Relaxed structures: Sr2SnO4

In Sr2SnO4 at 3 GPa, every Sr atom was replaced by Ba or Pb. Each began in the structure of Sr2SnO4, and the atoms and the lattice relaxed at 3 GPa within its symmetry.

Sr2SnO4 (I4/mmm), at 3 GPa, relaxed in vdW-DF-cx (SIESTA):
{"group": "I4/mmm", "cell": {"a": 4.06, "c": 12.566}, "sites": [["O", "4c", 0, 0.5, 0], ["O", "4e", 0, 0, 0.1657], ["Sn", "2a", 0, 0, 0], ["Sr", "4e", 0, 0, 0.3544]]}

Ba2SnO4 (I4/mmm), at 3 GPa, relaxed in HSE06 (VASP):
{"group": "I4/mmm", "cell": {"a": 4.117, "c": 13.162}, "sites": [["Ba", "4e", 0, 0, 0.3534], ["O", "4c", 0, 0.5, 0], ["O", "4e", 0, 0, 0.1563], ["Sn", "2a", 0, 0, 0]]}

Ba2SnO4 (I4/mmm), at 3 GPa, relaxed in r2SCAN (VASP):
{"group": "I4/mmm", "cell": {"a": 4.125, "c": 13.218}, "sites": [["Ba", "4e", 0, 0, 0.3531], ["O", "4c", 0, 0.5, 0], ["O", "4e", 0, 0, 0.1564], ["Sn", "2a", 0, 0, 0]]}

Pb2SnO4 (I4/mmm), at 3 GPa, relaxed in HSE06 (VASP):
{"group": "I4/mmm", "cell": {"a": 4.042, "c": 12.683}, "sites": [["O", "4c", 0, 0.5, 0], ["O", "4e", 0, 0, 0.1627], ["Pb", "4e", 0, 0, 0.3496], ["Sn", "2a", 0, 0, 0]]}

Pb2SnO4 (I4/mmm), at 3 GPa, relaxed in PBEsol (VASP):
{"group": "I4/mmm", "cell": {"a": 4.04, "c": 12.647}, "sites": [["O", "4c", 0, 0.5, 0], ["O", "4e", 0, 0, 0.1636], ["Pb", "4e", 0, 0, 0.3499], ["Sn", "2a", 0, 0, 0]]}

Pb2SnO4 (I4/mmm), at 3 GPa, relaxed in r2SCAN (VASP):
{"group": "I4/mmm", "cell": {"a": 4.044, "c": 12.737}, "sites": [["O", "4c", 0, 0.5, 0], ["O", "4e", 0, 0, 0.1626], ["Pb", "4e", 0, 0, 0.3493], ["Sn", "2a", 0, 0, 0]]}

Pb2SnO4 (I4/mmm), at 3 GPa, relaxed in vdW-DF-cx (SIESTA):
{"group": "I4/mmm", "cell": {"a": 4.083, "c": 12.786}, "sites": [["O", "4c", 0, 0.5, 0], ["O", "4e", 0, 0, 0.1636], ["Pb", "4e", 0, 0, 0.3512], ["Sn", "2a", 0, 0, 0]]}
